Computed properties of Ti3Au2NiGaAl2 (Amm2)

Ti3Au2NiGaAl2 was modelled from Ti3Rh2NiGaAl2 (Amm2) by replacing Rh by Au.

We optimised the atoms and lattice with plane-wave r2SCAN in our DFT code, keeping the symmetry. For comparison we relaxed it with the hybrid HSE06 (our DFT code) and PBEsol (our DFT code).

Computing times, on virtual CPUs of a shared AMD EPYC server
Method | k-points | One run
r2SCAN (our DFT code) | 12×6×6 | 1.8 min on 1 CPU
r2SCAN (VASP) | 12×6×6 | not given
PBEsol (our DFT code) | 12×6×6 | 80 s on 1 CPU
mBEEF (VASP) | 12×6×6 | not given
r2SCAN+rVV10 (our DFT code) | 12×6×6 | 74 s on 1 CPU
HSE06 (our DFT code) | 11×6×6 | 82 s on 8 CPUs
HSE12s (our DFT code) | 11×6×6 | 84 s on 8 CPUs
One run is the wall time to compute the 9-atom cell from scratch, at fixed geometry with those k-points, plus any analysis of its bands, orbitals and charges, which differs between methods.

A machine-learned potential finds that this structure, once disturbed, distorts and gains at least 8 meV per atom. The properties listed below are for a state with no moment on Ni. HSE06 tends to make a metal's bands too wide and its moments too large, so a GGA is often nearer to measurement. The density of states is a broadened average over interpolated bands, and can be 20% or more from the value at the Fermi level itself.

Property | Method and value
Formation energy (eV/atom) | r2SCAN gives −0.538, HSE06 gives −0.530, PBEsol gives −0.537
Volume per atom (Å³) | r2SCAN gives 15.57, HSE06 gives 15.46, PBEsol gives 15.32
Bulk modulus (GPa) | PBEsol gives 147
Density of states at E_F (states/eV per atom) | r2SCAN gives 0.70, HSE06 gives 0.42, PBEsol gives 0.79
Shear modulus (GPa) | PBEsol gives 57
Debye temperature from elasticity (K) | PBEsol gives 345

It has no band gap in r2SCAN, and the states at the Fermi level are mainly Ti d. It has none in HSE06 or HSE12s either. The machine-learned potential SevenNet-0 has no result, as it relaxes the crystal to another structure.

At 0 K, PBEsol finds no imaginary vibration at the zone centre.

The crystal is orthorhombic (Amm2). Its primitive cell in fractional coordinates:
a, b, c = 3.162, 7.144, 7.144 Å; α, β, γ = 119.78°, 90°, 90°
Al 0.5 0.8685 0.6127
Al 0.5 0.6127 0.8685
Ti 0 0.9854 0.9854
Ti 0 0.6034 0.2365
Ti 0 0.2365 0.6034
Ni 0 0.6059 0.6059
Ga 0.5 0.3446 0.3446
Au 0.5 0.2758 0.936
Au 0.5 0.936 0.2758